Relaxed structures: W5MoNi2

In W5MoNi2, every Mo atom was replaced by Ti, Ru or Ta. Each began in the structure of W5MoNi2, and the atoms and the lattice relaxed within its symmetry.

W5MoNi2 (P-4m2), relaxed in r2SCAN+rVV10:
{"group": "P-4m2", "cell": {"a": 4.882, "c": 4.844}, "sites": [["Mo", "1d", 0, 0, 0.5], ["Ni", "2g", 0, 0.5, 0.2495], ["W", "1a", 0, 0, 0], ["W", "4k", 0.2502, 0.5, 0.7502]]}

W5MoNi2 (P-4m2), relaxed in HSEsol:
{"group": "P-4m2", "cell": {"a": 4.852, "c": 4.814}, "sites": [["Mo", "1d", 0, 0, 0.5], ["Ni", "2g", 0, 0.5, 0.2497], ["W", "1a", 0, 0, 0], ["W", "4k", 0.25, 0.5, 0.7502]]}

W5TiNi2 (P-4m2), relaxed in PBEsol:
{"group": "P-4m2", "cell": {"a": 4.887, "c": 4.823}, "sites": [["Ni", "2g", 0, 0.5, 0.2637], ["Ti", "1d", 0, 0, 0.5], ["W", "1a", 0, 0, 0], ["W", "4k", 0.2489, 0.5, 0.7575]]}

W5TiNi2 (P-4m2), relaxed in r2SCAN+rVV10:
{"group": "P-4m2", "cell": {"a": 4.893, "c": 4.836}, "sites": [["Ni", "2g", 0, 0.5, 0.2647], ["Ti", "1d", 0, 0, 0.5], ["W", "1a", 0, 0, 0], ["W", "4k", 0.2488, 0.5, 0.758]]}

W5TiNi2 (P-4m2), relaxed in HSE06:
{"group": "P-4m2", "cell": {"a": 4.889, "c": 4.86}, "sites": [["Ni", "2g", 0, 0.5, 0.2689], ["Ti", "1d", 0, 0, 0.5], ["W", "1a", 0, 0, 0], ["W", "4k", 0.2487, 0.5, 0.7623]]}

W5TiNi2 (P-4m2), relaxed in HSEsol:
{"group": "P-4m2", "cell": {"a": 4.857, "c": 4.824}, "sites": [["Ni", "2g", 0, 0.5, 0.2683], ["Ti", "1d", 0, 0, 0.5], ["W", "1a", 0, 0, 0], ["W", "4k", 0.2486, 0.5, 0.7615]]}

W5RuNi2 (P-4m2), relaxed in PBEsol:
{"group": "P-4m2", "cell": {"a": 4.841, "c": 4.823}, "sites": [["Ni", "2g", 0, 0.5, 0.2549], ["Ru", "1d", 0, 0, 0.5], ["W", "1a", 0, 0, 0], ["W", "4k", 0.2506, 0.5, 0.7477]]}

W5RuNi2 (P-4m2), relaxed in r2SCAN+rVV10:
{"group": "P-4m2", "cell": {"a": 4.846, "c": 4.828}, "sites": [["Ni", "2g", 0, 0.5, 0.2557], ["Ru", "1d", 0, 0, 0.5], ["W", "1a", 0, 0, 0], ["W", "4k", 0.2505, 0.5, 0.748]]}

W5RuNi2 (P-4m2), relaxed in HSE06:
{"group": "P-4m2", "cell": {"a": 4.847, "c": 4.828}, "sites": [["Ni", "2g", 0, 0.5, 0.2592], ["Ru", "1d", 0, 0, 0.5], ["W", "1a", 0, 0, 0], ["W", "4k", 0.2503, 0.5, 0.7485]]}

W5RuNi2 (P-4m2), relaxed in HSEsol:
{"group": "P-4m2", "cell": {"a": 4.816, "c": 4.797}, "sites": [["Ni", "2g", 0, 0.5, 0.2585], ["Ru", "1d", 0, 0, 0.5], ["W", "1a", 0, 0, 0], ["W", "4k", 0.2503, 0.5, 0.748]]}

W5TaNi2 (P-4m2), relaxed in PBEsol:
{"group": "P-4m2", "cell": {"a": 4.893, "c": 4.904}, "sites": [["Ni", "2g", 0, 0.5, 0.2512], ["Ta", "1d", 0, 0, 0.5], ["W", "1a", 0, 0, 0], ["W", "4k", 0.25, 0.5, 0.7545]]}

W5TaNi2 (P-4m2), relaxed in r2SCAN+rVV10:
{"group": "P-4m2", "cell": {"a": 4.899, "c": 4.912}, "sites": [["Ni", "2g", 0, 0.5, 0.2522], ["Ta", "1d", 0, 0, 0.5], ["W", "1a", 0, 0, 0], ["W", "4k", 0.2499, 0.5, 0.755]]}

W5TaNi2 (P-4m2), relaxed in HSE06:
{"group": "P-4m2", "cell": {"a": 4.896, "c": 4.939}, "sites": [["Ni", "2g", 0, 0.5, 0.257], ["Ta", "1d", 0, 0, 0.5], ["W", "1a", 0, 0, 0], ["W", "4k", 0.2495, 0.5, 0.7587]]}

W5TaNi2 (P-4m2), relaxed in HSEsol:
{"group": "P-4m2", "cell": {"a": 4.865, "c": 4.903}, "sites": [["Ni", "2g", 0, 0.5, 0.2555], ["Ta", "1d", 0, 0, 0.5], ["W", "1a", 0, 0, 0], ["W", "4k", 0.2496, 0.5, 0.7577]]}
